Relaxed structures: TaSbO5

In TaSbO5, every O atom was replaced by S or Se. Each began in the structure of TaSbO5, and the atoms and the lattice relaxed within its symmetry.

TaSbS5 (I4mm), unstable to distortion according to a learned potential, relaxed in PBE (VASP):
{"group": "I4mm", "cell": {"a": 6.151, "c": 13.893}, "sites": [["S", "2a", 0, 0, 0.9544], ["S", "8c", 0.2442, 0.2442, 0.2288], ["Sb", "2a", 0, 0, 0.3323], ["Ta", "2a", 0, 0, 0.798]]}

TaSbSe5 (I4mm), unstable to distortion according to a learned potential, relaxed in PBE (VASP):
{"group": "I4mm", "cell": {"a": 6.611, "c": 15.078}, "sites": [["Sb", "2a", 0, 0, 0.1594], ["Se", "2a", 0, 0, 0.9523], ["Se", "8c", 0.2323, 0.2323, 0.2729], ["Ta", "2a", 0, 0, 0.7967]]}
